Cs2AgAuO2 (Fmmm)

Cs2AgAuO2 was modelled from CsAuO (I4/mmm) by replacing 50% of the Au by Ag in an ordered pattern.

How was it computed?
Our DFT code relaxed the cell in PBEsol, with our DFT code's soft PAW datasets, plane waves to 420 eV, Gaussian smearing of 0.02 eV. That geometry also served for the hybrid HSE06@PBE (GPAW). A copy was also relaxed with the machine-learned potential SevenNet-l3i5.

Computing times, on virtual CPUs of a shared Intel Xeon (Granite Rapids) server
Method | k-points | One run
PBEsol (our DFT code) | 4×4×4 | 82 s on 1 CPU
r2SCAN+rVV10 (our DFT code) | 4×4×4 | 90 s on 1 CPU
HSE06@PBE (GPAW) | 3×3×3 | not given
SevenNet-l3i5 | n/a | under 1 s on 1 CPU
One run is the wall time to compute the 12-atom cell from scratch, at fixed geometry with those k-points, plus any analysis of its bands, orbitals and charges, which differs between methods.

What does the calculation predict?
Property | PBEsol | HSE06@PBE | SevenNet-l3i5
Band gap (eV) | 1.32 | 2.75 | n/a
Formation energy (eV/atom) | −0.828 | n/a | −0.823
Volume per atom (Å³) | 26.18 | n/a | 28.62
Bulk modulus (GPa) | 25 | n/a | 23
Harmonic-mean electron mass (m_e) | 0.340 | n/a | n/a
Shear modulus (GPa) | 9 | n/a | 9

In PBEsol the gap is direct; the valence edge is mainly O p. Local-orbital PBE+D3(BJ) in the program SIESTA disagrees on the harmonic-mean electron mass, giving 0.439 m_e.

What is known of its stability?
At 0 K, PBEsol finds no imaginary vibration at the zone centre. Its PBEsol energy of mixing from CsAuO and CsAgO in the I4/mmm structure is −7 meV/atom.

Where are the atoms?
data_Cs2AgAuO2
_symmetry_space_group_name_H-M 'Fmmm'
_symmetry_Int_Tables_number 69
_cell_length_a 6.138
_cell_length_b 14.04
_cell_length_c 14.58
_cell_angle_alpha 90
_cell_angle_beta 90
_cell_angle_gamma 90
loop_
_atom_site_label
_atom_site_fract_x
_atom_site_fract_y
_atom_site_fract_z
O1 0 0.1433 0.1404
Cs1 0 0.1492 0.346
Ag1 0 0.1458 0
Au1 0 0 0.1422

Cs has 4 O at 2.92 to 3.08 Å.